LuVAs2Cl2 (Pm)

The starting structure is that of HfS2 (P-3m1), with S replaced by equal parts of As and Cl and Hf replaced by equal parts of Lu and V in one ordered arrangement.

Method
Structure relaxed by PBE+D3(BJ) in the program GPAW.

Computing times, on virtual CPUs of a shared server
Method | k-points | One run
PBE+D3(BJ) (GPAW) | 4×8×4 | 2.5 min on 2 CPUs
One run is the wall time to compute the 6-atom cell from scratch, at fixed geometry with those k-points, plus any analysis of its bands, orbitals and charges, which differs between methods.

Properties
Method | Band gap (eV) | Formation energy (eV/atom) | Volume per atom (Å³)
PBE+D3(BJ) | 0.56 | −0.861 | 22.89

In PBE+D3(BJ) the gap is nearly direct; the valence edge is mainly V d; the conduction edge is mainly V d.

Structure
The crystal is monoclinic (Pm). Its primitive cell in JSON:
{"lattice_angstrom": [[6.1362, 0.0, 0.0818], [0.0, 3.5347, 0.0], [0.0839, 0.0, 6.332]], "species": ["Cl", "Cl", "V", "As", "As", "Lu"], "fractional": [[0.7622, 0.0, 0.6412], [0.7092, 0.5, 0.1726], [0.0501, 0.5, 0.5246], [0.2672, 0.5, 0.8126], [0.2433, 0.0, 0.3466], [0.9679, 0.0, 0.0025]]}

Lu has 3 As at 2.79 to 2.80 and 3 Cl at 2.59 to 2.64 Å; V has 3 As at 2.29 to 2.39 and 2 Cl at 2.59 Å.